Relaxed structures: Ti2TaNbRu2Al10

In Ti2TaNbRu2Al10, every Ru atom was replaced by Co, Ni or Cu. Each began in the structure of Ti2TaNbRu2Al10, and the atoms and the lattice relaxed within its symmetry.

Ti2TaNbRu2Al10 (I4/mmm), relaxed in GAM (VASP):
{"group": "I4/mmm", "cell": {"a": 5.395, "c": 16.709}, "sites": [["Al", "4c", 0, 0.5, 0], ["Al", "16m", 0.2494, 0.2494, 0.372], ["Nb", "2a", 0, 0, 0], ["Ru", "4e", 0, 0, 0.2495], ["Ta", "2b", 0, 0, 0.5], ["Ti", "4d", 0, 0.5, 0.25]]}

Ti2TaNbRu2Al10 (I4/mmm), relaxed in HISS (our DFT code):
{"group": "I4/mmm", "cell": {"a": 5.365, "c": 16.83}, "sites": [["Al", "4c", 0, 0.5, 0], ["Al", "16m", 0.2495, 0.2495, 0.3698], ["Nb", "2a", 0, 0, 0], ["Ru", "4e", 0, 0, 0.2496], ["Ta", "2b", 0, 0, 0.5], ["Ti", "4d", 0, 0.5, 0.25]]}

Ti2TaNbCo2Al10 (I4/mmm), relaxed in PBEsol (our DFT code):
{"group": "I4/mmm", "cell": {"a": 5.327, "c": 16.712}, "sites": [["Al", "4c", 0, 0.5, 0], ["Al", "16m", 0.2497, 0.2497, 0.3688], ["Co", "4e", 0, 0, 0.2496], ["Nb", "2a", 0, 0, 0], ["Ta", "2b", 0, 0, 0.5], ["Ti", "4d", 0, 0.5, 0.25]]}

Ti2TaNbCo2Al10 (I4/mmm), relaxed in GAM (VASP):
{"group": "I4/mmm", "cell": {"a": 5.338, "c": 16.691}, "sites": [["Al", "4c", 0, 0.5, 0], ["Al", "16m", 0.2496, 0.2496, 0.3705], ["Co", "4e", 0, 0, 0.2496], ["Nb", "2a", 0, 0, 0], ["Ta", "2b", 0, 0, 0.5], ["Ti", "4d", 0, 0.5, 0.25]]}

Ti2TaNbCo2Al10 (I4/mmm), relaxed in HISS (our DFT code):
{"group": "I4/mmm", "cell": {"a": 5.301, "c": 16.805}, "sites": [["Al", "4c", 0, 0.5, 0], ["Al", "16m", 0.2496, 0.2496, 0.3682], ["Co", "4e", 0, 0, 0.2497], ["Nb", "2a", 0, 0, 0], ["Ta", "2b", 0, 0, 0.5], ["Ti", "4d", 0, 0.5, 0.25]]}

Ti2TaNbNi2Al10 (I4/mmm), spin-polarized, relaxed in GAM (VASP):
{"group": "I4/mmm", "cell": {"a": 5.355, "c": 16.803}, "sites": [["Al", "4c", 0, 0.5, 0], ["Al", "16m", 0.2497, 0.2497, 0.3711], ["Nb", "2a", 0, 0, 0], ["Ni", "4e", 0, 0, 0.2494], ["Ta", "2b", 0, 0, 0.5], ["Ti", "4d", 0, 0.5, 0.25]]}

Ti2TaNbNi2Al10 (I4/mmm), spin-polarized, relaxed in HISS (our DFT code) (doubtful):
{"group": "I4/mmm", "cell": {"a": 5.417, "c": 16.566}, "sites": [["Al", "4c", 0, 0.5, 0], ["Al", "16m", 0.2478, 0.2478, 0.369], ["Nb", "2a", 0, 0, 0], ["Ni", "4e", 0, 0, 0.2474], ["Ta", "2b", 0, 0, 0.5], ["Ti", "4d", 0, 0.5, 0.25]]}

Ti2TaNbCu2Al10 (I4/mmm), relaxed in PBEsol (our DFT code):
{"group": "I4/mmm", "cell": {"a": 5.36, "c": 17.072}, "sites": [["Al", "4c", 0, 0.5, 0], ["Al", "16m", 0.2493, 0.2493, 0.3713], ["Cu", "4e", 0, 0, 0.2382], ["Nb", "2a", 0, 0, 0], ["Ta", "2b", 0, 0, 0.5], ["Ti", "4d", 0, 0.5, 0.25]]}

Ti2TaNbCu2Al10 (I4/mmm), relaxed in GAM (VASP):
{"group": "I4/mmm", "cell": {"a": 5.374, "c": 16.989}, "sites": [["Al", "4c", 0, 0.5, 0], ["Al", "16m", 0.2497, 0.2497, 0.3724], ["Cu", "4e", 0, 0, 0.2496], ["Nb", "2a", 0, 0, 0], ["Ta", "2b", 0, 0, 0.5], ["Ti", "4d", 0, 0.5, 0.25]]}

Ti2TaNbCu2Al10 (I4/mmm), relaxed in HSE06 (our DFT code):
{"group": "I4/mmm", "cell": {"a": 5.37, "c": 17.283}, "sites": [["Al", "4c", 0, 0.5, 0], ["Al", "16m", 0.2491, 0.2491, 0.373], ["Cu", "4e", 0, 0, 0.2332], ["Nb", "2a", 0, 0, 0], ["Ta", "2b", 0, 0, 0.5], ["Ti", "4d", 0, 0.5, 0.25]]}

Ti2TaNbCu2Al10 (I4/mmm), relaxed in HISS (our DFT code):
{"group": "I4/mmm", "cell": {"a": 5.355, "c": 17.245}, "sites": [["Al", "4c", 0, 0.5, 0], ["Al", "16m", 0.2492, 0.2492, 0.3732], ["Cu", "4e", 0, 0, 0.2326], ["Nb", "2a", 0, 0, 0], ["Ta", "2b", 0, 0, 0.5], ["Ti", "4d", 0, 0.5, 0.25]]}
